Relaxed structures: GaSc3O6

In GaSc3O6, one Sc atom in 12 (site 1 of 2) was replaced by Zr, Cd or Pb. All runs used one cell of 40 atoms, in which the atoms and the lattice relaxed.

Zr substituting for Sc (site 1 of 2) in GaSc3O6 (R-3), 1 in 12, spin-polarized, relaxed in r2SCAN:
{"group": "R-3", "cell": {"a": 10.536, "c": 14.645}, "sites": [["Ga", "3a", 0, 0, 0], ["Ga", "9e", 0, 0.5, 0], ["O", "18f", 0.0059, 0.19, 0.7387], ["O", "18f", 0.0061, 0.6906, 0.7382], ["O", "18f", 0.016, 0.16, 0.406], ["O", "18f", 0.0239, 0.8509, 0.9279], ["Sc", "6c", 0, 0, 0.2942], ["Sc", "9d", 0, 0.5, 0.5], ["Sc", "18f", 0.0021, 0.5018, 0.7011], ["Zr", "3b", 0, 0, 0.5]]}

Zr substituting for Sc (site 1 of 2) in GaSc3O6 (R-3), 1 in 12, spin-polarized, relaxed in PBE:
{"group": "R-3", "cell": {"a": 10.628, "c": 14.805}, "sites": [["Ga", "3a", 0, 0, 0], ["Ga", "9e", 0, 0.5, 0], ["O", "18f", 0.0072, 0.1891, 0.7389], ["O", "18f", 0.0074, 0.69, 0.7382], ["O", "18f", 0.014, 0.1585, 0.4064], ["O", "18f", 0.023, 0.849, 0.9277], ["Sc", "6c", 0, 0, 0.2949], ["Sc", "9d", 0, 0.5, 0.5], ["Sc", "18f", 0.002, 0.5018, 0.7003], ["Zr", "3b", 0, 0, 0.5]]}

Cd substituting for Sc (site 1 of 2) in GaSc3O6 (R-3), 1 in 12, spin-polarized, relaxed in r2SCAN:
{"group": "R-3", "cell": {"a": 10.541, "c": 14.77}, "sites": [["Cd", "3b", 0, 0, 0.5], ["Ga", "3a", 0, 0, 0], ["Ga", "9e", 0, 0.5, 0], ["O", "18f", 0.007, 0.6896, 0.7392], ["O", "18f", 0.008, 0.1914, 0.7394], ["O", "18f", 0.0173, 0.164, 0.3992], ["O", "18f", 0.024, 0.8504, 0.9286], ["Sc", "6c", 0, 0, 0.2973], ["Sc", "9d", 0, 0.5, 0.5], ["Sc", "18f", 0.0015, 0.5019, 0.7006]]}

Cd substituting for Sc (site 1 of 2) in GaSc3O6 (R-3), 1 in 12, spin-polarized, relaxed in PBE:
{"group": "R-3", "cell": {"a": 10.631, "c": 14.964}, "sites": [["Cd", "3b", 0, 0, 0.5], ["Ga", "3a", 0, 0, 0], ["Ga", "9e", 0, 0.5, 0], ["O", "18f", 0.0082, 0.6887, 0.7395], ["O", "18f", 0.0092, 0.1909, 0.7398], ["O", "18f", 0.0161, 0.1635, 0.3984], ["O", "18f", 0.0232, 0.8488, 0.9285], ["Sc", "6c", 0, 0, 0.2978], ["Sc", "9d", 0, 0.5, 0.5], ["Sc", "18f", 0.0017, 0.502, 0.6993]]}

Pb substituting for Sc (site 1 of 2) in GaSc3O6 (R-3), 1 in 12, spin-polarized, relaxed in r2SCAN:
{"group": "R-3", "cell": {"a": 10.55, "c": 15.042}, "sites": [["Ga", "3a", 0, 0, 0], ["Ga", "9e", 0, 0.5, 0], ["O", "18f", 0.0063, 0.6864, 0.7403], ["O", "18f", 0.0088, 0.192, 0.7403], ["O", "18f", 0.0161, 0.1646, 0.3949], ["O", "18f", 0.024, 0.8506, 0.929], ["Pb", "3b", 0, 0, 0.5], ["Sc", "6c", 0, 0, 0.2934], ["Sc", "9d", 0, 0.5, 0.5], ["Sc", "18f", 0.0031, 0.503, 0.6972]]}

Pb substituting for Sc (site 1 of 2) in GaSc3O6 (R-3), 1 in 12, spin-polarized, relaxed in PBE:
{"group": "R-3", "cell": {"a": 10.643, "c": 15.227}, "sites": [["Ga", "3a", 0, 0, 0], ["Ga", "9e", 0, 0.5, 0], ["O", "18f", 0.0075, 0.6856, 0.7405], ["O", "18f", 0.0102, 0.1914, 0.7408], ["O", "18f", 0.0152, 0.1643, 0.3944], ["O", "18f", 0.0232, 0.8488, 0.929], ["Pb", "3b", 0, 0, 0.5], ["Sc", "6c", 0, 0, 0.2937], ["Sc", "9d", 0, 0.5, 0.5], ["Sc", "18f", 0.0033, 0.5033, 0.6962]]}
